Nb2CoIrNi8 (P-4m2)

This crystal was modelled from NbIrNi4 (F-43m) by making a 1 + 1 superlattice of Ir and Co (110) planes.

Structure relaxed by r2SCAN in the program VASP. Relaxed separately: PBEsol (VASP) and the machine-learned potential PET-OMat-S.

Computing times, on virtual CPUs of a shared Intel Xeon server
Method | k-points | One run
r2SCAN (VASP) | 7×7×5 | not given
r2SCAN (GPAW) | 7×7×5 | 12 min on 8 CPUs
PBEsol (VASP) | 7×7×5 | not given
MS-B86bl (VASP) | 7×7×5 | not given
PET-OMat-S | n/a | under 1 s on 1 CPU
PBEsol+DMFT (w2dynamics) | 8×8×6 | not given
One run is the wall time to compute the 12-atom cell from scratch, at fixed geometry with those k-points, plus any analysis of its bands, orbitals and charges, which differs between methods. DMFT's k-points and times are for primitive cells, which can have fewer atoms, and one run covers its bands and all the iterations of its loop.

r2SCAN tends to overstate a metal's moments. The density of states is a broadened average over interpolated bands, and can be 20% or more from the value at the Fermi level itself. The spins were started parallel, and another order may lie lower.

The crystal is tetragonal (P-4m2). Its primitive cell in POSCAR format:
Nb2CoIrNi8
1.0
0 0 -4.6593
0 -4.6593 0
-6.5865 0 0
Ni Nb Co Ir
8 2 1 1
Direct
0 0.25 0.378
0.5 0.7468 0.8735
0.7532 0 0.6265
0.25 0.5 0.122
0 0.75 0.378
0.5 0.2532 0.8735
0.75 0.5 0.122
0.2468 0 0.6265
0 0 0.0042
0.5 0.5 0.4958
0 0.5 0.75
0.5 0 0.25

Property | r2SCAN | PBEsol | PET-OMat-S
Formation energy (eV/atom) | −0.228 | −0.220 | −0.187
Spin moment per atom (μB) | 0.35 | 0.24 | n/a
Volume per atom (Å³) | 11.92 | 11.69 | 12.16
Bulk modulus (GPa) | n/a | n/a | 220
Density of states within 0.4 eV of E_F (states/eV per atom) | 0.76 | 1.09 | n/a

It has no band gap in r2SCAN, and the states at the Fermi level are mainly Ni d. Dynamical mean-field theory (PBEsol+DMFT in w2dynamics; U = 7.3 eV and J = 0.88 eV on Co d; U = 3 eV and J = 0.48 eV on Nb d; U = 8.5 eV and J = 0.93 eV on Ni d) describes the paramagnet at 600 K. Such results depend on U and J. The paramagnet is a metal whose quasiparticles are damped, so its mass enhancement is rough. It has a mass enhancement of 2.8 and unscreened d moments of up to 1.4 μB.

At 0 K, PET-OMat-S finds no imaginary vibration in a supercell of 48 atoms.